Computed properties of CsTaAs2O8 (C2/m)

CsTaAs2O8 was built from CsTaP2O8 (C2/m) by replacing P by As.

How was it computed?
Structure relaxed by HSE06 in the program VASP. Relaxed separately: r2SCAN (VASP), the machine-learned potential SevenNet-l3i5 and r2SCAN+rVV10 (VASP).

Computing times, on virtual CPUs of a shared Intel Xeon server
Method | k-points | One run
HSE06 (VASP) | 3×3×2 | 8.8 min on 8 CPUs
r2SCAN (VASP) | 6×6×3 | 4.7 min on 2 CPUs
r2SCAN+rVV10 (VASP) | 6×6×3 | 3.6 min on 8 CPUs
mTASK (VASP) | 6×6×3 | 6.6 min on 1 CPU
DD-PBE0 (VASP) | 4×4×2 | 12 min on 16 CPUs
HSE06+BSE (VASP) | 5×5×3 | 18 min on 16 CPUs
SevenNet-l3i5 | n/a | under 1 s on 1 CPU
One run is the wall time to compute the 12-atom cell from scratch, at fixed geometry with those k-points, plus any analysis of its bands, orbitals and charges, which differs between methods. One run of DD-PBE0 (VASP) leaves out the run for its permittivity. Semilocal runs correct the energies, forces and stresses of HSE06 (VASP) for a coarse k-mesh, and a single run's time leaves them out. The time of a method with +BSE in its name includes its semilocal bands and screening, but not the run whose gap it borrows.

The HSE06 k-mesh is coarse, which can put its gap about 0.05 eV off.

What does the calculation predict?
Property | HSE06 | r2SCAN | SevenNet-l3i5 | r2SCAN+rVV10
Band gap (eV) | 5.06 | 3.61 | n/a | 3.48
Formation energy (eV/atom) | −1.944 | −2.037 | −1.842 | −2.062
Volume per atom (Å³) | 18.62 | 17.94 | 19.05 | 17.19
Harmonic-mean electron mass (m_e) | 1.049 | 1.017 | n/a | n/a

In HSE06 the gap is nearly direct. The hybrid DD-PBE0 in the program VASP disagrees on the band gap, giving 6.58 eV. Excitons were added by the Bethe-Salpeter equation (HSE06+BSE, in VASP), on PBEsol bands moved rigidly to the gap of HSE06. In tests, such excitons' binding energies lay up to 35% above those of published calculations. The ions are held still. In a polar crystal their screening weakens the real binding, at times severalfold if it is well under 1 eV. The equation's k-mesh and limited bands can put its refractive index 5% off, or 10% near the absorption edge. HSE06's gap is often 1 to 3 eV too narrow in a wide-gap crystal, and about 1 eV in a thin film, which puts the excitons too low by as much, and an index up to 15% too high. In HSE06+BSE, the lowest direct exciton's binding energy is 1.20 eV, the lowest bright exciton's energy is 3.95 eV and the mean refractive index at 589 nm is 1.85. The binding energy counts from the smallest direct gap, and that exciton is dark or weak.

What is known of its stability?
At 0 K, PBEsol in the program VASP finds it unstable against strain.

Where are the atoms?
The crystal is monoclinic (C2/m). Its primitive cell in POSCAR format:
CsTaAs2O8
1.0
4.4839 -2.7299 -0.0022
4.4839 2.7299 -0.0022
-0.5237 0 9.1263
O As Cs Ta
8 2 1 1
Direct
0.2095 0.2095 0.5665
0.7905 0.7905 0.4335
0.3171 0.3171 0.863
0.6829 0.6829 0.137
0.7853 0.2899 0.3522
0.2147 0.7101 0.6478
0.7101 0.2147 0.6478
0.2899 0.7853 0.3522
0.358 0.358 0.6915
0.642 0.642 0.3085
0 0 0
0 0 0.5

Ta has 6 O at 1.94 to 1.97 Å; As has 4 O at 1.63 to 1.71 Å.